Relaxed structures from a DFT study of 3C-SiC (F-43m) with Sb on 3.7% of the Si sites (1.8×10²¹ cm⁻³); periodic array of neutral dopants, at the undoped r2SCAN lattice

They can include metastable forms, forms that only their symmetry keeps from distorting, and reference structures, such as a clean host or a free molecule. Many lattices were held, and may come from another functional.

A doped cell (Si26C27Sb), relaxed in r2SCAN on the undoped crystal's lattice:
{"group": "F-43m", "cell": {"a": 13.07}, "sites": [["C", "4c", 0.25, 0.25, 0.25], ["C", "16e", 0.0833, 0.0833, 0.5833], ["C", "16e", 0.0906, 0.0906, 0.9094], ["C", "24g", 0.0838, 0.25, 0.75], ["C", "48h", 0.0832, 0.0832, 0.2499], ["Sb", "4a", 0, 0, 0], ["Si", "16e", 0.1665, 0.1665, 0.6665], ["Si", "16e", 0.1667, 0.1667, 0.3333], ["Si", "24f", 0, 0, 0.3337], ["Si", "48h", 0.0004, 0.169, 0.169]]}
